Trigonal ZnSnS3 from first principles

The starting structure is that of In2O3 (R-3c), with In replaced by equal parts of Zn and Sn and O replaced by S in one ordered arrangement.

Structure relaxed by PBEsol in the program VASP. Also run on that structure: the hybrid HSEsol (VASP) and rSCAN (VASP). Relaxed separately: the machine-learned potential SevenNet-0.

Computing times, on virtual CPUs of a shared server
Method | k-points | One run
PBEsol (VASP) | 5×5×5 | 2 min on 1 CPU
rSCAN (VASP) | 5×5×5 | 9.6 min on 4 CPUs
HSEsol (VASP) | 3×3×3 | 6.9 min on 6 CPUs
SevenNet-0 | n/a | under 1 s on 1 CPU
One run is the wall time to compute the 10-atom cell from scratch, at fixed geometry with those k-points, plus any analysis of its bands, orbitals and charges, which differs between methods.

The HSEsol k-mesh misses a band edge, which was reached by a step of 0.08 eV along the PBEsol bands. The formation energy's elemental references include the S8 molecule. In rSCAN, the valence edge lies off the points of symmetry and was only roughly located, which at times puts the hole mass 10% or more off.

The crystal is trigonal (R32). Its primitive cell in POSCAR format:
ZnSnS3
1.0
3.1666 1.8282 5.7266
-3.1666 1.8282 5.7266
0 -3.6564 5.7266
S Zn Sn
6 2 2
Direct
0.7879 0.5 0.2121
0.5 0.2121 0.7879
0.2121 0.7879 0.5
0.6923 0 0.3077
0.3077 0.6923 0
0 0.3077 0.6923
0.3866 0.3866 0.3866
0.6134 0.6134 0.6134
0.102 0.102 0.102
0.898 0.898 0.898

Zn has 6 S at 2.38 to 2.67 Å; Sn has 6 S at 2.53 to 2.62 Å.

At 0 K, PBEsol finds no imaginary vibration at the zone centre, though SevenNet-0 finds it unstable, with imaginary vibration at the zone centre (down to 37i cm⁻¹).

Property | Method and value
Band gap (eV) | PBEsol gives 0.25, HSEsol gives 1.17, rSCAN gives 0.79
Formation energy (eV/atom) | PBEsol gives −0.459, SevenNet-0 gives −0.399
Volume per atom (Å³) | PBEsol gives 19.89, SevenNet-0 gives 21.02
Bulk modulus (GPa) | PBEsol gives 83
Harmonic-mean electron mass (m_e) | rSCAN gives 0.100
Harmonic-mean hole mass (m_e) | rSCAN gives 0.65
Shear modulus (GPa) | PBEsol gives 22